Crystal record: Cs4CdIn2Cl12 (R-3m)

This crystal was derived from Cs4CdBi2Cl12 (R-3m) by replacing Bi by In.

Structure relaxed by r2SCAN in the program VASP. Relaxed separately: the hybrid HSE06 (VASP), PBEsol (GPAW) and the machine-learned potential PET-OMAD-S.

Computing times, on virtual CPUs of a shared Intel Xeon server
Method | k-points | One run
r2SCAN (VASP) | 3×3×3 | not given
r2SCAN (GPAW) | 3×3×3 | 75 min on 8 CPUs
PBEsol (GPAW) | 3×3×3 | 7 min on 6 CPUs
MS0 (VASP) | 3×3×3 | not given
rSCAN (GPAW) | 3×3×3 | 66 min on 4 CPUs
HSE06 (VASP) | 2×2×2 | not given
B3LYP (VASP) | 2×2×2 | not given
PET-OMAD-S | n/a | under 1 s on 1 CPU
One run is the wall time to compute the 19-atom cell from scratch, at fixed geometry with those k-points, plus any analysis of its bands, orbitals and charges, which differs between methods. Semilocal runs correct the energies, forces and stresses of HSE06 (VASP) for a coarse k-mesh, and a single run's time leaves them out.

The HSE06 k-mesh is coarse, which can put its gap about 0.05 eV off.

data_Cs4CdIn2Cl12
_symmetry_space_group_name_H-M 'R-3m'
_symmetry_Int_Tables_number 166
_cell_length_a 7.376
_cell_length_b 7.376
_cell_length_c 36.485
_cell_angle_alpha 90
_cell_angle_beta 90
_cell_angle_gamma 120
loop_
_atom_site_label
_atom_site_fract_x
_atom_site_fract_y
_atom_site_fract_z
Cl1 0.3424 0.1712 0.0407
Cl2 0.503 0.006 0.1211
Cd1 0 0 0
Cs1 0 0 0.1283
Cs2 0 0 0.3771
In1 0 0 0.2468

Cd has 6 Cl at 2.64 Å; In has 6 Cl at 2.44 to 2.66 Å.

Property | r2SCAN | HSE06 | PBEsol | PET-OMAD-S
Band gap (eV) | 2.40 | 3.21 | 1.80 | n/a
Formation energy (eV/atom) | −1.814 | −1.637 | −1.602 | −1.576
Volume per atom (Å³) | 30.16 | 31.10 | 29.09 | 29.27
Bulk modulus (GPa) | n/a | n/a | n/a | 17
Harmonic-mean electron mass (m_e) | 0.366 | 0.368 | 0.326 | n/a

In r2SCAN the gap is direct; the valence edge is mainly Cl p; the conduction edge is mainly In s and Cd s.

At 0 K, PET-OMAD-S finds no imaginary vibration in a supercell of 76 atoms.